Crystal record: FePd2Pt (Fmmm)

FePd2Pt was built from FePd3 (Pmmm; itself made from CoPt by substitution) by replacing 33.3% of the Pd by Pt in an ordered pattern.

PBE: plane-wave DFT (VASP), gave the structure
SevenNet-l3i5: machine-learned potential, relaxed for itself
r2SCAN: meta-GGA DFT (our DFT code), at the PBE geometry
LDA: all-electron DFT (FLEUR), at the PBE geometry

Computing times, on virtual CPUs of a shared Intel Xeon (Granite Rapids) server
Method | k-points | One run
PBE (VASP) | 9×9×9 | not given
LDA (FLEUR) | 9×9×9 | 9 min on 8 CPUs
r2SCAN (our DFT code) | 9×9×9 | not given
SevenNet-l3i5 | n/a | under 1 s on 1 CPU
One run is the wall time to compute the 8-atom cell from scratch, at fixed geometry with those k-points, plus any analysis of its bands, orbitals and charges, which differs between methods.

The density of states is a broadened average over interpolated bands, and can be 20% or more from the value at the Fermi level itself. Bulk FePd2Pt was computed with parallel spins. At its relaxed geometry under PBE, one antiparallel start ends about 140 meV per magnetic atom higher, and no other order was tried.

Formation energy (eV/atom): PBE gives −0.132, SevenNet-l3i5 gives −0.099
Spin moment per atom (μB): PBE gives 1.00, r2SCAN gives 1.06, LDA gives 0.96
Volume per atom (Å³): PBE gives 14.71, SevenNet-l3i5 gives 14.56
Bulk modulus (GPa): SevenNet-l3i5 gives 202
Density of states within 0.4 eV of E_F (states/eV per atom): PBE gives 0.95, r2SCAN gives 0.71, LDA gives 1.03

It has no band gap in PBE, and the states at the Fermi level are mainly Pd d, Fe d and Pt d.

At 0 K, SevenNet-l3i5 finds no imaginary vibration in a supercell of 64 atoms. Its PBE energy of mixing from FePd3 and FePt3 in the Pmmm structure is −26 meV/atom.

The crystal is orthorhombic (Fmmm). Its primitive cell in extended XYZ format, in Å:
8
Lattice="-2.7577 3.8149 0 -2.7577 -3.8149 0 2.7577 0 5.5943" pbc="T T T"
Fe 0 0 0
Fe -2.758 0 0
Pt -1.379 -1.907 1.354
Pt -1.379 -1.907 4.24
Pd -1.379 1.907 1.34
Pd 0 0 2.797
Pd -2.758 0 2.797
Pd -1.379 1.907 4.255